Computed properties of Ni2SnPb7 (C2)

Ni2SnPb7 was built from MnSn4 (I4/mmm) by replacing Mn by Ni, then replacing 87.5% of the Sn by Pb in an ordered pattern.

Method
The DFT code relaxed the cell in r2SCAN, with the DFT code's soft PAW datasets, plane waves to 500 eV, Gaussian smearing of 0.1 eV. A copy was also relaxed with PBEsol and the machine-learned potential PET-OMat-S.

Computing times, on virtual CPUs of a shared AMD EPYC server
Method | k-points | One run
r2SCAN | 8×8×8 | 5.4 min on 2 CPUs
PBEsol | 8×8×8 | 2.8 min on 2 CPUs
PET-OMat-S | n/a | under 1 s on 1 CPU
One run is the wall time to compute the 10-atom cell from scratch, at fixed geometry with those k-points, plus any analysis of its bands, orbitals and charges, which differs between methods.

A machine-learned potential finds that this structure, once disturbed, distorts and gains at least 53 meV per atom. The properties listed below are for a state with no moment on Ni. The density of states is a broadened average over interpolated bands, and can be 20% or more from the value at the Fermi level itself.

Properties
Property | r2SCAN | PBEsol | PET-OMat-S
Formation energy (eV/atom) | 0.090 | 0.103 | 0.084
Volume per atom (Å³) | 27.08 | 26.40 | 28.04
Density of states within 0.4 eV of E_F (states/eV per atom) | 0.55 | 0.57 | n/a

It has no band gap in r2SCAN, and the states at the Fermi level are mainly Pb p and Ni d.

Stability
At 0 K, r2SCAN finds it unstable, with imaginary vibration at the zone centre (down to 30i cm⁻¹). In r2SCAN it is unstable against its elements.

Structure
The crystal is monoclinic (C2). Its primitive cell in POSCAR format:
Ni2SnPb7
1.0
-4.6683 4.4973 0
-4.6108 -4.5492 0
-2.3341 2.2487 6.451
Ni Pb Sn
2 7 1
Direct
0.9941 0.0046 0.9938
0.512 0.4954 0.9938
0.6191 0.25 0.2617
0.1334 0.75 0.2331
0.382 0.75 0.736
0.6317 0.75 0.2367
0.1115 0.25 0.2769
0.3683 0.25 0.7635
0.8843 0.75 0.7315
0.8635 0.25 0.7729